Relaxed structures: MgCdTe2

In MgCdTe2, every Mg atom was replaced by Zn or Hg. Each began in the structure of MgCdTe2, and the atoms and the lattice relaxed within its symmetry.

HgCdTe2 (P-4m2), relaxed in LAK (VASP):
{"group": "P-4m2", "cell": {"a": 4.751, "c": 6.692}, "sites": [["Cd", "1c", 0.5, 0.5, 0.5], ["Hg", "1a", 0, 0, 0], ["Te", "2g", 0, 0.5, 0.7487]]}
